Trigonal Co5Ni3Ag2 from first principles

The starting structure is that of Co (P6_3/mmc), with 3/10 of the Co replaced by Ni and 1/5 of the Co replaced by Ag in one ordered arrangement.

How was it computed?
PBEsol: plane-wave DFT (our DFT code), gave the structure
PET-OMat-S: machine-learned potential, relaxed for itself
r2SCAN: meta-GGA DFT (VASP), at the PBEsol geometry

Computing times, on virtual CPUs of a shared AMD EPYC server
Method | k-points | One run
PBEsol (our DFT code) | 14×14×2 | 91 s on 2 CPUs
r2SCAN (VASP) | 14×14×2 | not given
TASK (VASP) | 14×14×2 | not given
HSE12s (our DFT code) | 13×13×2 | 2.6 min on 16 CPUs
HSE06 (our DFT code) | 13×13×2 | 3.3 min on 16 CPUs
PET-OMat-S | n/a | under 1 s on 1 CPU
PBEsol+DMFT (w2dynamics) | 16×16×2 | not given
One run is the wall time to compute the 10-atom cell from scratch, at fixed geometry with those k-points, plus any analysis of its bands, orbitals and charges, which differs between methods. DMFT's k-points and times are for primitive cells, which can have fewer atoms, and one run covers its bands and all the iterations of its loop.

The density of states is a broadened average over interpolated bands, and can be 20% or more from the value at the Fermi level itself. Bulk Co5Ni3Ag2 was computed with parallel spins. At its relaxed geometry under PBEsol, the lower of two antiparallel starts ends within 15 meV per magnetic atom, so the true order is left open.

Where are the atoms?
The crystal is trigonal (P3m1). Its primitive cell in fractional coordinates:
a, b, c = 2.56, 2.56, 20.783 Å; α, β, γ = 90°, 90°, 120°
Co 0.6667 0.3333 0.1447
Co 0.3333 0.6667 0.2361
Co 0.6667 0.3333 0.5497
Co 0.6667 0.3333 0.772
Co 0.3333 0.6667 0.8623
Ni 0.3333 0.6667 0.0511
Ni 0.6667 0.3333 0.3287
Ni 0.6667 0.3333 0.9559
Ag 0.3333 0.6667 0.439
Ag 0.3333 0.6667 0.6604

What does the calculation predict?
Property | Method and value
Formation energy (eV/atom) | PBEsol gives 0.210, PET-OMat-S gives 0.202
Bulk modulus (GPa) | PET-OMat-S gives 162
Density of states within 0.4 eV of E_F (states/eV per atom) | PBEsol gives 1.01, r2SCAN gives 0.76

The hybrid HSE06 in our DFT code disagrees on the density of states within 0.4 eV of E_F, giving 0.27 states/eV per atom. The hybrid HSE12s in our DFT code disagrees on the density of states within 0.4 eV of E_F, giving 0.27 states/eV per atom.

What is known of its stability?
At 0 K, PET-OMat-S finds no imaginary vibration at the zone centre. In PBEsol it is unstable against its elements.